Sr4Ga2C (I41/amd)

Sr4Ga2C was built from Sr4In2N (I41/amd) by replacing N by C, then replacing In by Ga.

Structure relaxed by r2SCAN in the program VASP. Relaxed separately: PBEsol (VASP) and the machine-learned potential SevenNet-l3i5.

Computing times, on virtual CPUs of a shared Intel Xeon server
Method | k-points | One run
r2SCAN (VASP) | 6×6×6 | 3.2 min on 16 CPUs
PBEsol (VASP) | 6×6×6 | 2.1 min on 12 CPUs
MS-PBEl (VASP) | 6×6×6 | 8 min on 8 CPUs
SevenNet-l3i5 | n/a | under 1 s on 1 CPU
One run is the wall time to compute the 14-atom cell from scratch, at fixed geometry with those k-points, plus any analysis of its bands, orbitals and charges, which differs between methods.

A machine-learned potential finds that this structure, once disturbed, distorts and gains at least 32 meV per atom. The formation energy's elemental references include diamond-cubic C. The density of states is a broadened average over interpolated bands, and can be 20% or more from the value at the Fermi level itself.

The crystal is tetragonal (I41/amd). Its primitive cell in POSCAR format:
Sr4Ga2C
1.0
0 -5.2001 0
-5.2001 0 0
2.6001 -2.6001 -15.6912
C Sr Ga
2 8 4
Direct
0.25 0.25 0.5
0.5 0.5 0
0.746 0.254 0.5079
0.004 0.496 0.9921
0.496 0.004 0.0079
0.254 0.746 0.4921
0.415 0.585 0.1699
0.335 0.165 0.3301
0.165 0.335 0.6699
0.585 0.415 0.8301
0.905 0.095 0.19
0.845 0.655 0.31
0.655 0.845 0.69
0.095 0.905 0.81

At 0 K, SevenNet-l3i5 finds it unstable, with imaginary vibration in a supercell of 56 atoms (down to 46i cm⁻¹).

Method | Formation energy (eV/atom) | Volume per atom (Å³) | Bulk modulus (GPa) | Density of states within 0.4 eV of E_F (states/eV per atom)
r2SCAN | 0.012 | 30.31 | n/a | 0.88
PBEsol | 0.080 | 29.27 | n/a | 0.92
SevenNet-l3i5 | 0.014 | 30.58 | 33 | n/a

It has no band gap in r2SCAN, and the states at the Fermi level are mainly Ga p, C p and Sr d.